Monoclinic GaSbS3 from first principles

GaSbS3 was built from BiSbTe3 (C2/m; itself made from Sb2Te3 by substitution) by replacing Te by S, then replacing Bi by Ga.

The geometry is from PBE+D3(BJ) (VASP, 450 eV cutoff) under symmetry constraints.

Computing times, on virtual CPUs of a shared server
Method | k-points | One run
PBE+D3(BJ) (VASP) | 8×8×4 | 4 min on 6 CPUs
One run is the wall time to compute the 10-atom cell from scratch, at fixed geometry with those k-points, plus any analysis of its bands, orbitals and charges, which differs between methods.

An atom moved by 1.3 Å as the cell relaxed, so its bonds may not be those that it was built with. The cell's proportions changed by 54% as it relaxed. The formation energy's elemental references include the S8 molecule.

Property | PBE+D3(BJ)
Band gap (eV) | 1.53
Formation energy (eV/atom) | −0.462
Volume per atom (Å³) | 22.81

In PBE+D3(BJ) the gap is indirect; the valence edge is mainly S p; the conduction edge is mainly S p and Ga s.

The crystal is monoclinic (C2/m). Its primitive cell in extended XYZ format, in Å:
10
Lattice="7.0831 -1.7536 -1.3863 7.0831 1.7536 -1.3863 -2.6429 0 9.6988" pbc="T T T"
Sb 11.581 0 4.877
Sb -0.057 0 2.05
S -0.365 0 6.394
S 11.888 0 0.533
S 8.008 0 2.081
S 3.515 0 4.845
S 2.302 0 8.294
S 9.222 0 -1.367
Ga 7.737 0 6.286
Ga 3.786 0 0.64

Ga has 5 S at 2.35 to 2.49 Å; Sb has 3 S at 2.46 to 2.55 Å.